Orthorhombic Ta2CoIrGe2 from first principles

This crystal was built from TaCoGe (Pnma) by replacing 50% of the Co by Ir in an ordered pattern.

Method
The geometry is from r2SCAN (VASP, 500 eV cutoff) under symmetry constraints. Single-point runs followed with LAK (VASP). Values from PBEsol (Quantum ESPRESSO) and the machine-learned potential PET-OMat-S follow a separate relaxation.

Computing times, on virtual CPUs of a shared Intel Xeon server
Method | k-points | One run
r2SCAN (VASP) | 5×9×5 | not given
r2SCAN (GPAW) | 5×9×5 | 4.2 min on 8 CPUs
PBEsol (Quantum ESPRESSO) | 5×9×5 | not given
LAK (VASP) | 5×9×5 | not given
OFR2 (VASP) | 5×9×5 | not given
PET-OMat-S | n/a | under 1 s on 1 CPU
One run is the wall time to compute the 12-atom cell from scratch, at fixed geometry with those k-points, plus any analysis of its bands, orbitals and charges, which differs between methods.

The properties listed below are for a state with no moment on Co. The density of states is a broadened average over interpolated bands, and can be 20% or more from the value at the Fermi level itself.

Properties
Property | Method and value
Formation energy (eV/atom) | r2SCAN gives −0.444, PBEsol gives −0.490, PET-OMat-S gives −0.429
Volume per atom (Å³) | r2SCAN gives 14.66, PBEsol gives 14.45, PET-OMat-S gives 14.97
Bulk modulus (GPa) | PET-OMat-S gives 221
Density of states within 0.4 eV of E_F (states/eV per atom) | r2SCAN gives 0.39, PBEsol gives 0.44, LAK gives 0.35

It has no band gap in r2SCAN, and the states at the Fermi level are mainly Co d and Ta d.

Stability
At 0 K, PET-OMat-S finds no imaginary vibration in a supercell of 48 atoms.

Structure
The crystal is orthorhombic, Pmc21 (No. 26), with a = 3.789 Å, b = 7.277 Å, c = 6.382 Å. Its sites are Co 2b (1/2, 0.189, 0.861); Ir 2a (0, 0.316, 0.144); Ge 2b (1/2, 0.114, 0.236), 2a (0, 0.641, 0.263); Ta 2b (1/2, 0.425, 0.474), 2a (0, 0.067, 0.523).